Relaxed structures: ZrTa2C3

Films of ZrTa2C3 with (10-10) faces were cut to different thicknesses. Each has the bulk's composition, and bare surfaces. Indices refer to the conventional cell of the ordered crystal (P-3m1). On the cubic axes of the simpler crystal in which Zr and Ta aren't told apart, (10-10) is of the type {211}. The in-plane lattice was held at the bulk's, and all atoms relaxed.

The (10-10) surface of ZrTa2C3 (P-3m1), 5.5 Å film, relaxed in PBEsol (Quantum ESPRESSO):
12
Lattice="3.187 0 0 0 7.8182 0 0 0 17.6029" pbc="T T F"
C 0 6.497 6.647
Ta 0 2.654 6.82
Zr 1.594 7.741 7.333
C 1.594 3.84 7.406
Ta 0 5.242 8.185
C 0 1.368 8.385
C 1.594 6.45 9.217
Ta 1.594 2.577 9.418
C 0 3.978 10.197
Zr 0 0.077 10.27
Ta 1.594 5.164 10.783
C 1.594 1.321 10.956

The (10-10) surface of ZrTa2C3 (P-3m1), 8.3 Å film, relaxed in PBEsol (Quantum ESPRESSO):
18
Lattice="3.187 0 0 0 7.8182 0 0 0 20.3646" pbc="T T F"
C 0 6.452 6.666
Ta 0 2.68 6.784
Zr 1.594 7.706 7.32
C 1.594 3.838 7.443
Ta 0 5.237 8.244
C 0 1.405 8.328
C 1.594 6.467 9.221
Ta 1.594 2.622 9.392
Zr 0 0 10.182
C 0 3.909 10.182
Ta 1.594 5.196 10.973
C 1.594 1.352 11.144
C 0 6.413 12.037
Ta 0 2.581 12.12
C 1.594 3.981 12.921
Zr 1.594 0.112 13.044
Ta 0 5.139 13.58
C 0 1.366 13.699

The (10-10) surface of ZrTa2C3 (P-3m1), 11.0 Å film, relaxed in PBEsol (Quantum ESPRESSO):
24
Lattice="3.187 0 0 0 7.8182 0 0 0 23.1263" pbc="T T F"
C 0 6.437 6.672
Ta 0 2.684 6.767
Zr 1.594 7.692 7.318
C 1.594 3.836 7.439
C 0 1.408 8.311
Ta 0 5.222 8.256
C 1.594 6.457 9.226
Ta 1.594 2.635 9.376
C 0 3.9 10.212
Zr 0 7.816 10.164
Ta 1.594 5.203 11.023
C 1.594 1.381 11.119
C 0 6.437 12.008
Ta 0 2.615 12.104
C 1.594 3.918 12.914
Zr 1.594 0.002 12.962
Ta 0 5.184 13.751
C 0 1.362 13.9
C 1.594 6.41 14.815
Ta 1.594 2.596 14.87
C 0 3.982 15.688
Zr 0 0.126 15.808
Ta 1.594 5.134 16.359
C 1.594 1.381 16.455
